Computed properties of YHgPb (P63mc)

YHgPb was modelled from EuHgPb (P63mc) by replacing Eu by Y.

How was it computed?
We optimised the atoms and lattice with plane-wave PBEsol in our DFT code, keeping the symmetry. For comparison we relaxed it with the hybrid HSE06 (our DFT code), the machine-learned potential MACE-MPA-0 and r2SCAN (VASP).

Computing times, on virtual CPUs of a shared Intel Xeon server
Method | k-points | One run
PBEsol (our DFT code) | 9×9×5 | 38 s on 1 CPU
OFR2 (VASP) | 9×9×5 | not given
r2SCAN (VASP) | 9×9×5 | not given
HISS (our DFT code) | 7×7×4 | 74 s on 4 CPUs
HSE06 (our DFT code) | 7×7×4 | 72 s on 4 CPUs
MACE-MPA-0 | n/a | under 1 s on 1 CPU
One run is the wall time to compute the 6-atom cell from scratch, at fixed geometry with those k-points, plus any analysis of its bands, orbitals and charges, which differs between methods.

A machine-learned potential finds that this structure, once disturbed, distorts and gains at least 57 meV per atom. PBEsol: This metal's shear constants change too much with the k-mesh or smearing to give. HSE06 tends to make a metal's bands too wide and its moments too large, so a GGA is often nearer to measurement. The density of states is a broadened average over interpolated bands, and can be 20% or more from the value at the Fermi level itself.

What does the calculation predict?
Property | PBEsol | HSE06 | MACE-MPA-0 | r2SCAN
Formation energy (eV/atom) | −0.402 | −0.413 | −0.294 | −0.399
Volume per atom (Å³) | 25.54 | 26.49 | 27.96 | 26.55
Bulk modulus (GPa) | 60 | 56 | n/a | n/a
Density of states at E_F (states/eV per atom) | 0.38 | 0.41 | n/a | 0.36
Highest phonon at Γ (cm⁻¹) | 165 | 157 | 128 | n/a

It has no band gap in PBEsol. It has none in HISS or HSE06 either.

What is known of its stability?
At 0 K, PBEsol finds it unstable, with imaginary vibration at the zone centre (down to 26i cm⁻¹).

Where are the atoms?
data_YHgPb
_symmetry_space_group_name_H-M 'P63mc'
_symmetry_Int_Tables_number 186
_cell_length_a 5.05
_cell_length_b 5.05
_cell_length_c 6.94
_cell_angle_alpha 90
_cell_angle_beta 90
_cell_angle_gamma 120
loop_
_atom_site_label
_atom_site_fract_x
_atom_site_fract_y
_atom_site_fract_z
Y1 0 0 0.0034
Hg1 0.3333 0.6667 0.2129
Pb1 0.6667 0.3333 0.2611